Relaxed structures: HfZrCN

In HfZrCN, one Zr atom in 12 (next to 2 C and 4 N) was replaced by Nb or Sn. All runs used one cell of 48 atoms, in which the atoms and the lattice relaxed.

HfZrCN (P4mm), relaxed in HSE06:
{"group": "P4mm", "cell": {"a": 3.254, "c": 13.836}, "sites": [["C", "1a", 0, 0, 0.1687], ["C", "1a", 0, 0, 0.8357], ["C", "1b", 0.5, 0.5, 0.6648], ["Hf", "1a", 0, 0, 0.3313], ["Hf", "1b", 0.5, 0.5, 0.1666], ["Hf", "1b", 0.5, 0.5, 0.8331], ["N", "1a", 0, 0, 0.496], ["N", "1b", 0.5, 0.5, 0.0013], ["N", "1b", 0.5, 0.5, 0.3334], ["Zr", "1a", 0, 0, 0.0003], ["Zr", "1a", 0, 0, 0.6673], ["Zr", "1b", 0.5, 0.5, 0.5015]]}

HfZrCN (P4mm), relaxed in HSE12s:
{"group": "P4mm", "cell": {"a": 3.251, "c": 13.821}, "sites": [["C", "1a", 0, 0, 0.1687], ["C", "1a", 0, 0, 0.8358], ["C", "1b", 0.5, 0.5, 0.6647], ["Hf", "1a", 0, 0, 0.3314], ["Hf", "1b", 0.5, 0.5, 0.1667], ["Hf", "1b", 0.5, 0.5, 0.8331], ["N", "1a", 0, 0, 0.4959], ["N", "1b", 0.5, 0.5, 0.0013], ["N", "1b", 0.5, 0.5, 0.3335], ["Zr", "1a", 0, 0, 0.0003], ["Zr", "1a", 0, 0, 0.6672], ["Zr", "1b", 0.5, 0.5, 0.5014]]}

Nb substituting for Zr (next to 2 C and 4 N) in HfZrCN (P4mm), 1 in 12, relaxed in r2SCAN:
{"group": "I4mm", "cell": {"a": 6.517, "c": 27.663}, "sites": [["C", "2a", 0, 0, 0.0805], ["C", "2a", 0, 0, 0.4155], ["C", "2a", 0, 0, 0.5822], ["C", "2a", 0, 0, 0.9169], ["C", "4b", 0, 0.5, 0.0817], ["C", "4b", 0, 0.5, 0.4159], ["C", "8c", 0.2499, 0.2499, 0.6672], ["Hf", "2a", 0, 0, 0.3349], ["Hf", "2a", 0, 0, 0.8355], ["Hf", "4b", 0, 0.5, 0.3346], ["Hf", "8c", 0.2487, 0.2487, 0.9173], ["Hf", "8c", 0.2492, 0.2492, 0.0827], ["N", "2a", 0, 0, 0.2521], ["N", "2a", 0, 0, 0.7526], ["N", "4b", 0, 0.5, 0.2523], ["N", "8c", 0.2492, 0.2492, 0.4993], ["N", "8c", 0.2495, 0.2495, 0.3338], ["Nb", "2a", 0, 0, 0.999], ["Zr", "2a", 0, 0, 0.1655], ["Zr", "2a", 0, 0, 0.4999], ["Zr", "2a", 0, 0, 0.6658], ["Zr", "4b", 0, 0.5, 0.1662], ["Zr", "4b", 0, 0.5, 0.4999], ["Zr", "8c", 0.25, 0.25, 0.2494]]}

Nb substituting for Zr (next to 2 C and 4 N) in HfZrCN (P4mm), 1 in 12, relaxed in PBEsol:
{"group": "I4mm", "cell": {"a": 6.471, "c": 27.469}, "sites": [["C", "2a", 0, 0, 0.0806], ["C", "2a", 0, 0, 0.4156], ["C", "2a", 0, 0, 0.5823], ["C", "2a", 0, 0, 0.9171], ["C", "4b", 0, 0.5, 0.0819], ["C", "4b", 0, 0.5, 0.416], ["C", "8c", 0.2499, 0.2499, 0.6671], ["Hf", "2a", 0, 0, 0.3345], ["Hf", "2a", 0, 0, 0.8351], ["Hf", "4b", 0, 0.5, 0.3343], ["Hf", "8c", 0.2491, 0.2491, 0.9172], ["Hf", "8c", 0.2495, 0.2495, 0.0826], ["N", "2a", 0, 0, 0.2516], ["N", "2a", 0, 0, 0.7522], ["N", "4b", 0, 0.5, 0.2518], ["N", "8c", 0.2495, 0.2495, 0.9994], ["N", "8c", 0.2498, 0.2498, 0.3338], ["Nb", "2a", 0, 0, 0.9993], ["Zr", "2a", 0, 0, 0.1657], ["Zr", "2a", 0, 0, 0.4998], ["Zr", "2a", 0, 0, 0.6662], ["Zr", "4b", 0, 0.5, 0.1664], ["Zr", "4b", 0, 0.5, 0.4998], ["Zr", "8c", 0.2499, 0.2499, 0.2496]]}

Nb substituting for Zr (next to 2 C and 4 N) in HfZrCN (P4mm), 1 in 12, relaxed in HSE06:
{"group": "I4mm", "cell": {"a": 6.5, "c": 27.584}, "sites": [["C", "2a", 0, 0, 0.0806], ["C", "2a", 0, 0, 0.4156], ["C", "2a", 0, 0, 0.5822], ["C", "2a", 0, 0, 0.9171], ["C", "4b", 0, 0.5, 0.0817], ["C", "4b", 0, 0.5, 0.4161], ["C", "8c", 0.2499, 0.2499, 0.6674], ["Hf", "2a", 0, 0, 0.3348], ["Hf", "2a", 0, 0, 0.8355], ["Hf", "4b", 0, 0.5, 0.3344], ["Hf", "8c", 0.2486, 0.2486, 0.9174], ["Hf", "8c", 0.2491, 0.2491, 0.0827], ["N", "2a", 0, 0, 0.2518], ["N", "2a", 0, 0, 0.7523], ["N", "4b", 0, 0.5, 0.252], ["N", "8c", 0.2487, 0.2487, 0.4994], ["N", "8c", 0.2493, 0.2493, 0.3335], ["Nb", "2a", 0, 0, 0.9988], ["Zr", "2a", 0, 0, 0.1655], ["Zr", "2a", 0, 0, 0.5], ["Zr", "2a", 0, 0, 0.6658], ["Zr", "4b", 0, 0.5, 0], ["Zr", "4b", 0, 0.5, 0.1664], ["Zr", "8c", 0.2499, 0.2499, 0.7493]]}

Nb substituting for Zr (next to 2 C and 4 N) in HfZrCN (P4mm), 1 in 12, relaxed in HSE12s:
{"group": "I4mm", "cell": {"a": 6.494, "c": 27.552}, "sites": [["C", "2a", 0, 0, 0.0805], ["C", "2a", 0, 0, 0.4156], ["C", "2a", 0, 0, 0.5822], ["C", "2a", 0, 0, 0.9172], ["C", "4b", 0, 0.5, 0.0817], ["C", "4b", 0, 0.5, 0.4161], ["C", "8c", 0.2499, 0.2499, 0.6675], ["Hf", "2a", 0, 0, 0.3347], ["Hf", "2a", 0, 0, 0.8354], ["Hf", "4b", 0, 0.5, 0.3344], ["Hf", "8c", 0.2487, 0.2487, 0.9174], ["Hf", "8c", 0.2492, 0.2492, 0.0827], ["N", "2a", 0, 0, 0.2518], ["N", "2a", 0, 0, 0.7523], ["N", "4b", 0, 0.5, 0.252], ["N", "8c", 0.2488, 0.2488, 0.4994], ["N", "8c", 0.2494, 0.2494, 0.3334], ["Nb", "2a", 0, 0, 0.9989], ["Zr", "2a", 0, 0, 0.1655], ["Zr", "2a", 0, 0, 0.5], ["Zr", "2a", 0, 0, 0.6659], ["Zr", "4b", 0, 0.5, 0.1664], ["Zr", "4b", 0, 0.5, 0.5], ["Zr", "8c", 0.25, 0.25, 0.7493]]}

Sn substituting for Zr (next to 2 C and 4 N) in HfZrCN (P4mm), 1 in 12, relaxed in r2SCAN:
{"group": "I4mm", "cell": {"a": 6.54, "c": 27.68}, "sites": [["C", "2a", 0, 0, 0.0798], ["C", "2a", 0, 0, 0.4159], ["C", "2a", 0, 0, 0.5817], ["C", "2a", 0, 0, 0.9177], ["C", "4b", 0, 0.5, 0.0823], ["C", "4b", 0, 0.5, 0.4154], ["C", "8c", 0.2495, 0.2495, 0.1672], ["Hf", "2a", 0, 0, 0.334], ["Hf", "2a", 0, 0, 0.8342], ["Hf", "4b", 0, 0.5, 0.3347], ["Hf", "8c", 0.2473, 0.2473, 0.4163], ["Hf", "8c", 0.2484, 0.2484, 0.5838], ["N", "2a", 0, 0, 0.2513], ["N", "2a", 0, 0, 0.7532], ["N", "4b", 0, 0.5, 0.2524], ["N", "8c", 0.2485, 0.2485, 0.8337], ["N", "8c", 0.2487, 0.2487, 0.4989], ["Sn", "2a", 0, 0, 0], ["Zr", "2a", 0, 0, 0.1667], ["Zr", "2a", 0, 0, 0.4998], ["Zr", "2a", 0, 0, 0.6673], ["Zr", "4b", 0, 0.5, 0.1661], ["Zr", "4b", 0, 0.5, 0.4994], ["Zr", "8c", 0.2497, 0.2497, 0.2495]]}

Sn substituting for Zr (next to 2 C and 4 N) in HfZrCN (P4mm), 1 in 12, relaxed in PBEsol:
{"group": "I4mm", "cell": {"a": 6.496, "c": 27.487}, "sites": [["C", "2a", 0, 0, 0.0804], ["C", "2a", 0, 0, 0.4159], ["C", "2a", 0, 0, 0.582], ["C", "2a", 0, 0, 0.9176], ["C", "4b", 0, 0.5, 0.0825], ["C", "4b", 0, 0.5, 0.4155], ["C", "8c", 0.2496, 0.2496, 0.1672], ["Hf", "2a", 0, 0, 0.3337], ["Hf", "2a", 0, 0, 0.834], ["Hf", "4b", 0, 0.5, 0.3344], ["Hf", "8c", 0.2475, 0.2475, 0.4163], ["Hf", "8c", 0.2483, 0.2483, 0.5837], ["N", "2a", 0, 0, 0.251], ["N", "2a", 0, 0, 0.7527], ["N", "4b", 0, 0.5, 0.252], ["N", "8c", 0.2478, 0.2478, 0.499], ["N", "8c", 0.2489, 0.2489, 0.8337], ["Sn", "2a", 0, 0, 0], ["Zr", "2a", 0, 0, 0.1668], ["Zr", "2a", 0, 0, 0.4999], ["Zr", "2a", 0, 0, 0.6674], ["Zr", "4b", 0, 0.5, 0.1663], ["Zr", "4b", 0, 0.5, 0.4995], ["Zr", "8c", 0.2497, 0.2497, 0.2497]]}

Sn substituting for Zr (next to 2 C and 4 N) in HfZrCN (P4mm), 1 in 12, relaxed in HSE06:
{"group": "I4mm", "cell": {"a": 6.522, "c": 27.6}, "sites": [["C", "2a", 0, 0, 0.0797], ["C", "2a", 0, 0, 0.4161], ["C", "2a", 0, 0, 0.5817], ["C", "2a", 0, 0, 0.9181], ["C", "4b", 0, 0.5, 0.0823], ["C", "4b", 0, 0.5, 0.4157], ["C", "8c", 0.2495, 0.2495, 0.1674], ["Hf", "2a", 0, 0, 0.3338], ["Hf", "2a", 0, 0, 0.834], ["Hf", "4b", 0, 0.5, 0.3346], ["Hf", "8c", 0.2473, 0.2473, 0.4164], ["Hf", "8c", 0.2484, 0.2484, 0.5838], ["N", "2a", 0, 0, 0.251], ["N", "2a", 0, 0, 0.7529], ["N", "4b", 0, 0.5, 0.2521], ["N", "8c", 0.2485, 0.2485, 0.499], ["N", "8c", 0.2485, 0.2485, 0.8335], ["Sn", "2a", 0, 0, 0], ["Zr", "2a", 0, 0, 0.1669], ["Zr", "2a", 0, 0, 0.4999], ["Zr", "2a", 0, 0, 0.6674], ["Zr", "4b", 0, 0.5, 0.1662], ["Zr", "4b", 0, 0.5, 0.4995], ["Zr", "8c", 0.2497, 0.2497, 0.2494]]}

Sn substituting for Zr (next to 2 C and 4 N) in HfZrCN (P4mm), 1 in 12, relaxed in HSE12s:
{"group": "I4mm", "cell": {"a": 6.516, "c": 27.562}, "sites": [["C", "2a", 0, 0, 0.0796], ["C", "2a", 0, 0, 0.4161], ["C", "2a", 0, 0, 0.5817], ["C", "2a", 0, 0, 0.9182], ["C", "4b", 0, 0.5, 0.0822], ["C", "4b", 0, 0.5, 0.4157], ["C", "8c", 0.2495, 0.2495, 0.1674], ["Hf", "2a", 0, 0, 0.3338], ["Hf", "2a", 0, 0, 0.834], ["Hf", "4b", 0, 0.5, 0.3346], ["Hf", "8c", 0.2474, 0.2474, 0.4164], ["Hf", "8c", 0.2485, 0.2485, 0.5838], ["N", "2a", 0, 0, 0.2511], ["N", "2a", 0, 0, 0.7529], ["N", "4b", 0, 0.5, 0.2521], ["N", "8c", 0.2485, 0.2485, 0.8334], ["N", "8c", 0.2488, 0.2488, 0.499], ["Sn", "2a", 0, 0, 0], ["Zr", "2a", 0, 0, 0.1669], ["Zr", "2a", 0, 0, 0.4998], ["Zr", "2a", 0, 0, 0.6674], ["Zr", "4b", 0, 0.5, 0.1662], ["Zr", "4b", 0, 0.5, 0.4995], ["Zr", "8c", 0.2497, 0.2497, 0.2494]]}
